Monoclinic SrGa2P2 from first principles

SrGa2P2 was modelled from SrGa2As2 (P2/m) by replacing As by P.

Method
Structure relaxed by PBEsol in the program VASP. Also run on that structure: the hybrid HSE06@PBE (GPAW). Relaxed separately: the machine-learned potential MACE-MPA-0.

Computing times, on virtual CPUs of a shared server
Method | k-points | One run
PBEsol (VASP) | 2×5×2 | not given
GLLB-SC (GPAW) | 2×5×2 | 3.4 min on 2 CPUs
HSE06@PBE (GPAW) | 1×3×1 | 34 s on 4 CPUs
MACE-MPA-0 | n/a | under 1 s on 1 CPU
One run is the wall time to compute the 20-atom cell from scratch, at fixed geometry with those k-points, plus any analysis of its bands, orbitals and charges, which differs between methods.

The formation energy's elemental references include orthorhombic P.

Structure
The crystal is monoclinic (P2/m). Its primitive cell in extended XYZ format, in Å:
20
Lattice="9.3014 0 -0.0101 0 3.9037 0 -1.2701 0 12.0462" pbc="T T T"
Ga 6.595 1.952 8.086
Ga 2.989 0 6.688
Ga 1.436 1.952 3.95
Ga 4.577 1.952 9.38
Ga 3.455 1.952 2.656
Ga 7.077 0 11.24
Ga 0.955 0 0.796
Ga 5.043 0 5.348
P 7.811 0 8.908
P 3.171 0 9.087
P 0.22 0 3.128
P 4.86 0 2.949
P 6.441 1.952 5.695
P 5.644 1.952 11.568
P 2.387 1.952 0.468
P 1.59 1.952 6.341
Sr 4.651 0 -0.005
Sr -0.635 0 6.023
Sr 0.822 1.952 9.386
Sr 7.21 1.952 2.651

Sr has 6 P at 2.96 to 3.14 Å.

Stability
At 0 K, MACE-MPA-0 finds no imaginary vibration in a supercell of 80 atoms.

Properties
Property | Method and value
Band gap (eV) | PBEsol gives 0.36, HSE06@PBE gives 0.99
Formation energy (eV/atom) | PBEsol gives −0.674, MACE-MPA-0 gives −0.664
Volume per atom (Å³) | PBEsol gives 21.87, MACE-MPA-0 gives 22.63
Bulk modulus (GPa) | MACE-MPA-0 gives 59
Harmonic-mean electron mass (m_e) | PBEsol gives 0.324
Harmonic-mean hole mass (m_e) | PBEsol gives 0.33

In PBEsol the gap is indirect; the valence edge is mainly P p and Ga p.